Relaxed structures: NbS2

In NbS2, a fraction x of the Nb atoms was replaced by W. Every composition used one cell of 12 atoms with 4 of these sites, and the atoms and the lattice relaxed.

Nb3WS8 (R-3m), relaxed in rev-vdW-DF2 (VASP):
{"group": "R-3m", "cell": {"a": 6.6, "c": 18.15}, "sites": [["Nb", "9e", 0, 0.5, 0], ["S", "6c", 0, 0, 0.2464], ["S", "18h", 0.0054, 0.5027, 0.7526], ["W", "3a", 0, 0, 0]]}

NbWS4 (P2/m), relaxed in rev-vdW-DF2 (VASP):
{"group": "P2/m", "cell": {"a": 5.644, "b": 3.257, "c": 6.359, "beta": 107.16}, "sites": [["Nb", "1e", 0.5, 0.5, 0], ["S", "2m", 0.2415, 0, 0.7393], ["S", "2n", 0.2471, 0.5, 0.2573], ["W", "1a", 0, 0, 0]]}

NbW3S8 (R-3m), unstable to distortion according to a learned potential, relaxed in rev-vdW-DF2 (VASP):
{"group": "R-3m", "cell": {"a": 6.437, "c": 18.331}, "sites": [["Nb", "3b", 0, 0, 0.5], ["S", "6c", 0, 0, 0.2521], ["S", "18h", 0.005, 0.5025, 0.7467], ["W", "9d", 0, 0.5, 0.5]]}
